Relaxed structures: Nb2Mn3Pt

In Nb2Mn3Pt, one Pt atom in 6 was replaced by Ni or Pd. All runs used one cell of 36 atoms, in which the atoms and the lattice relaxed.

Ni substituting for Pt in Nb2Mn3Pt (P63/mmc), 1 in 6, relaxed in r2SCAN:
{"group": "P-31m", "cell": {"a": 8.263, "c": 8.267}, "sites": [["Mn", "6k", 0, 0.1737, 0.7558], ["Mn", "12l", 0.1546, 0.487, 0.7502], ["Nb", "6k", 0, 0.329, 0.072], ["Nb", "6k", 0, 0.3327, 0.4259], ["Ni", "1a", 0, 0, 0], ["Pt", "1b", 0, 0, 0.5], ["Pt", "2c", "1/3", "2/3", 0], ["Pt", "2d", "1/3", "2/3", 0.5]]}

Ni substituting for Pt in Nb2Mn3Pt (P63/mmc), 1 in 6, relaxed in PBEsol:
{"group": "P-31m", "cell": {"a": 8.242, "c": 8.169}, "sites": [["Mn", "6k", 0, 0.1741, 0.2441], ["Mn", "12l", 0.1544, 0.4866, 0.2499], ["Nb", "6k", 0, 0.3296, 0.9295], ["Nb", "6k", 0, 0.3328, 0.5719], ["Ni", "1a", 0, 0, 0], ["Pt", "1b", 0, 0, 0.5], ["Pt", "2c", "1/3", "2/3", 0], ["Pt", "2d", "1/3", "2/3", 0.5]]}

Ni substituting for Pt in Nb2Mn3Pt (P63/mmc), 1 in 6, relaxed in HSE06:
{"group": "P-31m", "cell": {"a": 8.072, "c": 8.642}, "sites": [["Mn", "6k", 0, 0.1706, 0.7557], ["Mn", "12l", 0.1598, 0.4926, 0.7512], ["Nb", "6k", 0, 0.3276, 0.0818], ["Nb", "6k", 0, 0.3335, 0.4132], ["Ni", "1a", 0, 0, 0], ["Pt", "1b", 0, 0, 0.5], ["Pt", "2c", "1/3", "2/3", 0], ["Pt", "2d", "1/3", "2/3", 0.5]]}

Pd substituting for Pt in Nb2Mn3Pt (P63/mmc), 1 in 6, relaxed in r2SCAN:
{"group": "P-31m", "cell": {"a": 8.283, "c": 8.304}, "sites": [["Mn", "6k", 0, 0.178, 0.2497], ["Mn", "12l", 0.155, 0.4881, 0.25], ["Nb", "6k", 0, 0.3333, 0.9259], ["Nb", "6k", 0, 0.3334, 0.5734], ["Pd", "1a", 0, 0, 0], ["Pt", "1b", 0, 0, 0.5], ["Pt", "2c", "1/3", "2/3", 0], ["Pt", "2d", "1/3", "2/3", 0.5]]}

Pd substituting for Pt in Nb2Mn3Pt (P63/mmc), 1 in 6, relaxed in PBEsol:
{"group": "P-31m", "cell": {"a": 8.265, "c": 8.198}, "sites": [["Mn", "6k", 0, 0.1784, 0.7503], ["Mn", "12l", 0.1546, 0.4876, 0.75], ["Nb", "6k", 0, 0.3333, 0.0721], ["Nb", "6k", 0, 0.3334, 0.4286], ["Pd", "1a", 0, 0, 0], ["Pt", "1b", 0, 0, 0.5], ["Pt", "2c", "1/3", "2/3", 0], ["Pt", "2d", "1/3", "2/3", 0.5]]}

Pd substituting for Pt in Nb2Mn3Pt (P63/mmc), 1 in 6, relaxed in HISS (doubtful: it relaxed to a cell whose proportions differ from the given one's by over 8%):
{"group": "P-31m", "cell": {"a": 8.03, "c": 8.861}, "sites": [["Mn", "6k", 0, 0.171, 0.2496], ["Mn", "12l", 0.1621, 0.4955, 0.2497], ["Nb", "6k", 0, 0.333, 0.9107], ["Nb", "6k", 0, 0.3336, 0.5894], ["Pd", "1a", 0, 0, 0], ["Pt", "1b", 0, 0, 0.5], ["Pt", "2c", "1/3", "2/3", 0], ["Pt", "2d", "1/3", "2/3", 0.5]]}

Pd substituting for Pt in Nb2Mn3Pt (P63/mmc), 1 in 6, relaxed in HSE06:
{"group": "P-31m", "cell": {"a": 8.088, "c": 8.694}, "sites": [["Mn", "6k", 0, 0.1729, 0.2497], ["Mn", "12l", 0.1599, 0.4935, 0.2498], ["Nb", "6k", 0, 0.333, 0.9144], ["Nb", "6k", 0, 0.3337, 0.5854], ["Pd", "1a", 0, 0, 0], ["Pt", "1b", 0, 0, 0.5], ["Pt", "2c", "1/3", "2/3", 0], ["Pt", "2d", "1/3", "2/3", 0.5]]}
